Trigonal SnSi6C3Ge4 from first principles

The starting structure is that of SiGe (F-43m), with 1/7 of the Si replaced by Sn and 3/7 of the Ge replaced by C in one ordered arrangement.

The geometry is from r2SCAN (VASP, 520 eV cutoff) under symmetry constraints. Values from the machine-learned potential PET-MAD-S 1.6 follow a separate relaxation.

Computing times, on virtual CPUs of a shared Intel Xeon server
Method | k-points | One run
r2SCAN (VASP) | 9×9×9 | 4.3 min on 12 CPUs
SCAN (VASP) | 9×9×9 | 26 min on 4 CPUs
HSE06 (VASP) | 8×8×8 | 4.3 h on 16 CPUs
PET-MAD-S 1.6 | n/a | under 1 s on 1 CPU
One run is the wall time to compute the 14-atom cell from scratch, at fixed geometry with those k-points, plus any analysis of its bands, orbitals and charges, which differs between methods. HSE06 (VASP) takes its exact exchange from every second k-point along each axis.

The formation energy's elemental references include diamond-cubic C. The density of states is a broadened average over interpolated bands, and can be 20% or more from the value at the Fermi level itself.

Method | Formation energy (eV/atom) | Volume per atom (Å³) | Bulk modulus (GPa) | Density of states within 0.4 eV of E_F (states/eV per atom)
r2SCAN | 0.332 | 17.16 | n/a | 0.08
PET-MAD-S 1.6 | 0.321 | 17.09 | 105 | n/a

It has no band gap in r2SCAN, and the states at the Fermi level are mainly Ge p and Si p. It has none in HSE06 either.

At 0 K, PET-MAD-S 1.6 finds no imaginary vibration in a supercell of 56 atoms. In r2SCAN it is unstable against its elements.

The crystal is trigonal (R3m). Its primitive cell in extended XYZ format, in Å:
14
Lattice="-3.6338 0 0 1.8169 -3.147 0 1.8169 1.049 21.0061" pbc="T T T"
C 0 -2.098 14.006
C 0 -2.098 4.96
C 0 0 2.521
Si 0 0 0.626
Si 0 0 18.312
Si 0 -2.098 12.124
Si 0 0 8.805
Si -1.817 -1.049 5.501
Si 0 -2.098 3.081
Ge 0 0 20.676
Ge 1.817 -1.049 17.381
Ge 0 0 11.17
Ge -1.817 -1.049 7.876
Sn 1.817 -1.049 14.751